Relaxed structures: NiPt

In NiPt, every Pt atom was replaced by Ru or Pd. Each began in the structure of NiPt, and the atoms and the lattice relaxed within its symmetry.

NiPt (P4/mmm), spin-polarized, relaxed in TM (VASP):
{"group": "P4/mmm", "cell": {"a": 2.689, "c": 3.562}, "sites": [["Ni", "1a", 0, 0, 0], ["Pt", "1d", 0.5, 0.5, 0.5]]}

NiRu (P4/mmm), relaxed in TM (VASP):
{"group": "P4/mmm", "cell": {"a": 2.574, "c": 3.636}, "sites": [["Ni", "1a", 0, 0, 0], ["Ru", "1d", 0.5, 0.5, 0.5]]}

NiRu (P4/mmm), relaxed in HSE06 (our DFT code):
{"group": "P4/mmm", "cell": {"a": 2.549, "c": 3.655}, "sites": [["Ni", "1a", 0, 0, 0], ["Ru", "1d", 0.5, 0.5, 0.5]]}

NiPd (P4/mmm), spin-polarized, relaxed in r2SCAN (our DFT code):
{"group": "P4/mmm", "cell": {"a": 2.692, "c": 3.561}, "sites": [["Ni", "1a", 0, 0, 0], ["Pd", "1d", 0.5, 0.5, 0.5]]}

NiPd (P4/mmm), spin-polarized, relaxed in TM (VASP):
{"group": "P4/mmm", "cell": {"a": 2.675, "c": 3.55}, "sites": [["Ni", "1a", 0, 0, 0], ["Pd", "1d", 0.5, 0.5, 0.5]]}

NiPd (P4/mmm), spin-polarized, relaxed in HSE06 (our DFT code):
{"group": "P4/mmm", "cell": {"a": 2.774, "c": 3.518}, "sites": [["Ni", "1a", 0, 0, 0], ["Pd", "1d", 0.5, 0.5, 0.5]]}

NiRu (P4/mmm), held on the lattice of NiPt, spin-polarized, relaxed in r2SCAN (our DFT code):
{"group": "P4/mmm", "cell": {"a": 2.706, "c": 3.582}, "sites": [["Ni", "1a", 0, 0, 0], ["Ru", "1d", 0.5, 0.5, 0.5]]}

NiRu (P4/mmm), held on the lattice of NiPt, spin-polarized, relaxed in PBEsol (VASP):
{"group": "P4/mmm", "cell": {"a": 2.678, "c": 3.575}, "sites": [["Ni", "1a", 0, 0, 0], ["Ru", "1d", 0.5, 0.5, 0.5]]}

NiRu (P4/mmm), held on the lattice of NiPt, spin-polarized, relaxed in TM (VASP):
{"group": "P4/mmm", "cell": {"a": 2.689, "c": 3.562}, "sites": [["Ni", "1a", 0, 0, 0], ["Ru", "1d", 0.5, 0.5, 0.5]]}
